Crystal record: Dy3Fe4Ni9B2 (P6/mmm)

The starting structure is that of Tb3Ni13B2 (P6/mmm), with Tb replaced by Dy, and the Ni on one of its sites replaced by Fe.

Method
VASP relaxed the atoms and the lattice in PBE, with PBE PAW potentials (B, Fe_pv, Ni_pv, Dy_3), a 520 eV cutoff, Gaussian smearing of 0.1 eV and 6×6×3 k-points along the computed cell's own vectors. The spins are collinear and spin–orbit coupling is left out, so no moment has an orbital part. An atom's moment is the part within a sphere round it, so the atoms' moments needn't add up to the cell's. In a test, such moments on V to Ni lay typically 0.2 to 0.4 μB from measured ordered moments. In a test, a search of spin orders like the one below ended with antiparallel spins for three in four known antiferromagnets, and with parallel ones for seven in eight ferromagnets.

Computing times, on virtual CPUs of a shared Intel Xeon server
Method | k-points | Work | Runs | Total CPU time
PBE (VASP) | 6×6×3 | 1 cell of 18 atoms, relaxed | 4 | 2 h
A total includes any relaxation, mostly from another method's geometry, and further runs for band edges, spin states, other properties or references, whose cells and meshes can differ.

The 4f electrons of Dy are frozen in the core, as in Dy³⁺, so no computed moment includes theirs. By Hund's rules the free ion has 10 μB, from spin and orbit together, and a crystal's field can lower that. The PBE formation energy is against the pure elements, each relaxed by the same method, and has no fitted corrections. In a test on known compounds, such values lay typically 0.05 eV per atom from measured enthalpies, and over 0.18 in one case of ten. It doesn't show whether the crystal is stable against other compounds.

Structure
The crystal is hexagonal, P6/mmm (No. 191), with a = 4.993 Å, c = 10.892 Å. These and the sites are of the conventional cell, and the computed one has 18 atoms.

Element | Site | Position | Spin moment in PBE, without the 4f electrons of Dy (μB)
B | 2c | 1/3, 2/3, 0 | 0.00
Fe | 4h | 1/3, 2/3, 0.3191 | 2.60
Ni | 3g | 0, 1/2, 1/2 | 0.58
Ni | 6i | 0, 1/2, 0.1323 | 0.16
Dy | 1a | 0, 0, 0 | −0.11
Dy | 2e | 0, 0, 0.3287 | −0.20

Results
Property | Method and value
Net spin moment of the 18-atom cell, without the 4f electrons of Dy | PBE gives 12.16 μB
Formation energy | PBE gives −0.335 eV/atom
Volume | PBE gives 13.06 Å³ per atom

In PBE the state given has parallel spins, and no gap or one of under 0.1 eV. Its spins started with sizes of 3 μB on Fe and 1.5 μB on Ni. The crystal was first relaxed from a start with parallel spins, and two other patterns of signs were then tried at that geometry. The first state is the one given. The nearest other had antiparallel spins that don't cancel, with a net moment of 6.10 μB for this cell, and lay 49 meV per atom of Fe or Ni above it. An order that wasn't tried may lie lower. The relaxation kept the symmetry of the atoms and their starting spins. Any distortions of under 0.02 Å were then averaged out.